Relaxed structures: Ba2Pt6GaAs

One point defect at a time was put into Ba2Pt6GaAs: Pt vacancy; Ga interstitial; Ba interstitial. The perfect cell has 30 atoms. Its lattice was held, and the atoms relaxed.

A neutral Pt vacancy in Ba2Pt6GaAs (R-3m), 30-atom cell, relaxed in r2SCAN:
29
Lattice="-6.691 0 0 3.3455 -5.7946 0 0 0 16.9309" pbc="T T T"
Ga -6.665 -0.015 0.005
Ba 0.051 -3.893 0.706
Pt -3.352 -4.242 1.989
Pt -5.328 -0.787 2.001
Pt -1.348 -0.771 1.989
As -3.354 -1.926 2.868
Pt -1.321 -3.1 3.506
Pt 0.012 -5.432 3.703
Pt 1.365 -3.089 3.703
Ba -6.69 -0.001 4.88
Ga -0.127 -3.79 5.608
Ba -3.466 -1.862 6.468
Pt -1.541 -4.531 7.464
Pt -0.192 -2.194 7.464
As -6.668 -0.013 8.615
Pt -3.318 -3.506 9.368
Pt -4.696 -1.152 9.378
Pt -1.968 -1.168 9.368
Ba 0.095 -3.918 10.257
Ga -3.33 -1.941 11.34
Ba -6.652 -0.023 12.064
Pt -4.656 -2.726 13.325
Pt -1.966 -2.728 13.306
Pt -3.312 -0.4 13.325
As 0.03 -3.88 14.044
Pt 2.028 -5.034 14.944
Pt -1.957 -5.032 14.958
Pt 0.034 -1.584 14.958
Ba -3.305 -1.955 16.224

A neutral Pt vacancy in Ba2Pt6GaAs (R-3m), 30-atom cell, relaxed in PBEsol:
29
Lattice="-6.6751 0 0 3.3375 -5.7808 0 0 0 16.6611" pbc="T T T"
Ga -6.658 -0.01 0.009
Ba 0.052 -3.884 0.691
Pt -3.322 -4.25 1.999
Pt -5.302 -0.793 1.999
Pt -1.318 -0.779 1.999
As -3.319 -1.938 2.817
Pt -1.289 -3.109 3.473
Pt 0.036 -5.427 3.634
Pt 1.381 -3.098 3.634
Ba -6.615 -0.035 4.829
Ga -0.064 -3.817 5.563
Ba -3.375 -1.905 6.314
Pt -1.457 -4.558 7.432
Pt -0.119 -2.24 7.432
As 3.287 -5.752 8.424
Pt -4.704 -1.138 9.089
Pt -3.333 -3.476 9.186
Pt -1.993 -1.156 9.186
Ba 0.085 -3.903 10.162
Ga -3.39 -1.897 11.13
Ba -6.668 -0.004 11.845
Pt -4.674 -2.698 13.125
Pt -2.004 -2.697 13.093
Pt -3.339 -0.384 13.125
As -0.007 -3.85 13.818
Pt -1.992 -5.002 14.688
Pt 1.998 -5.007 14.68
Pt -0.001 -1.554 14.688
Ba -3.308 -1.944 15.974

A neutral Ga interstitial in Ba2Pt6GaAs (R-3m), 30-atom cell, relaxed in r2SCAN:
31
Lattice="-6.691 0 0 3.3455 -5.7946 0 0 0 16.9309" pbc="T T T"
Ba -0.486 -4.047 0.209
Pt -3.978 -4.188 1.897
Pt -5.22 -0.414 2.027
Pt -1.152 -1.049 2.088
Ga 0.675 -2.755 2.694
As -3.347 -1.885 2.826
Pt 0.298 -5.27 3.413
Pt -1.582 -3.338 3.698
Pt -4.503 -3.419 4.563
Ba -6.25 -0.272 5.051
Ga -0.096 -3.938 5.598
Ba -2.861 -1.626 6.527
Pt 1.854 -4.317 7.169
Pt -1.275 -4.615 7.675
Pt 0.135 -2.333 7.657
As 3.33 -5.786 8.463
Pt -4.572 -1.124 9.199
Pt -3.318 -3.516 9.362
Pt -1.805 -1.302 9.471
Ba 0.124 -3.981 10.423
Ga -3.448 -1.953 11.306
Ba -0.084 -0.063 11.982
Pt -4.909 -2.746 13.218
Pt -3.566 -0.435 13.297
Pt -2.245 -2.749 13.36
As -0.214 -3.895 13.857
Pt -2.255 -5.088 14.865
Pt 1.745 -5.064 14.87
Pt -0.252 -1.619 14.943
Ba -3.718 -2.03 16.211
Ga 3.068 -5.772 16.918

A neutral Ga interstitial in Ba2Pt6GaAs (R-3m), 30-atom cell, relaxed in PBEsol:
31
Lattice="-6.6751 0 0 3.3375 -5.7808 0 0 0 16.6611" pbc="T T T"
Ba -0.46 -4.067 0.19
Pt -3.984 -4.238 1.917
Pt -5.216 -0.408 2.024
Pt -1.152 -1.115 2.073
Ga 0.658 -2.779 2.673
As -3.374 -1.921 2.8
Pt 0.328 -5.297 3.329
Pt -1.657 -3.464 3.564
Pt -4.521 -3.483 4.571
Ba -6.289 -0.3 4.994
Ga -0.141 -3.92 5.464
Ba -2.91 -1.696 6.37
Pt 1.612 -4.481 7.238
Pt 0.12 -2.267 7.517
Pt -1.196 -4.585 7.575
As -3.265 -5.707 8.32
Pt -4.572 -1.106 9.046
Pt -3.221 -3.416 9.128
Pt -1.879 -1.054 9.203
Ba 0.115 -3.83 10.285
Ga -3.376 -1.901 11.101
Ba -0.061 -0.01 11.776
Pt -4.853 -2.721 13.03
Pt -3.525 -0.435 13.123
Pt -2.212 -2.731 13.153
As -0.181 -3.879 13.616
Pt -2.218 -5.07 14.615
Pt 1.786 -5.045 14.609
Pt -0.214 -1.607 14.671
Ba -3.692 -2.048 15.98
Ga -0.251 -0.01 16.659

A neutral Ba interstitial in Ba2Pt6GaAs (R-3m), 30-atom cell, relaxed in r2SCAN:
31
Lattice="-6.691 0 0 3.3455 -5.7946 0 0 0 16.9309" pbc="T T T"
Ba 0.195 -3.751 0.482
Pt -3.14 -4.097 1.65
Pt -5.118 -0.671 1.65
Pt -1.144 -0.66 1.857
As -3.217 -1.857 2.511
Pt 0.267 -5.226 3.298
Pt -1.047 -2.951 3.298
Pt 1.662 -2.903 3.765
Ba -2.813 -5.487 4.369
Ga 0.007 -3.859 5.456
Ba -2.171 -1.253 5.474
Pt -1.842 -4.927 7.138
Ba -4.359 -2.517 7.326
Pt 0.737 -5.025 7.669
Pt -0.637 -2.644 7.669
As -0.339 -0.196 8.297
Pt -2.286 -1.32 9.306
Pt -2.843 -3.917 9.637
Pt -4.814 -0.504 9.637
Ba 0.142 -3.781 10.642
Ga -3.542 -2.045 11.248
Ba -0.148 -0.085 12.032
Pt -2.071 -2.747 13.197
Pt -3.415 -0.42 13.197
Pt -4.761 -2.749 13.261
As -0.071 -3.904 14.006
Pt -2.054 -5.049 14.758
Pt 1.935 -5.046 14.827
Pt -0.057 -1.596 14.827
Ba -3.273 -1.89 16.036
Ga -3.311 -5.775 16.728

A neutral Ba interstitial in Ba2Pt6GaAs (R-3m), 30-atom cell, relaxed in PBEsol:
31
Lattice="-6.6751 0 0 3.3375 -5.7808 0 0 0 16.6611" pbc="T T T"
Ba 0.196 -3.741 0.466
Pt -3.142 -4.095 1.653
Pt -5.117 -0.673 1.653
Pt -1.136 -0.656 1.851
As -3.202 -1.848 2.486
Pt 0.248 -5.221 3.231
Pt -1.059 -2.956 3.231
Pt 1.631 -2.912 3.638
Ba -2.799 -5.47 4.321
Ga 0.022 -3.841 5.372
Ba -2.132 -1.231 5.409
Pt -1.804 -4.895 7.02
Ba -4.33 -2.5 7.194
Pt 0.758 -4.989 7.584
Pt -0.604 -2.63 7.584
As -0.309 -0.179 8.164
Pt -2.256 -1.303 9.166
Pt -2.79 -3.891 9.467
Pt -4.765 -0.471 9.467
Ba 0.144 -3.771 10.495
Ga -3.57 -2.061 11.054
Ba -0.173 -0.1 11.797
Pt -2.092 -2.749 12.995
Pt -3.427 -0.438 12.995
Pt -4.761 -2.749 13.084
As -0.095 -3.909 13.787
Pt -2.082 -5.056 14.482
Pt 1.913 -5.057 14.558
Pt -0.085 -1.596 14.558
Ba -3.27 -1.888 15.801
Ga -3.311 -5.766 16.461
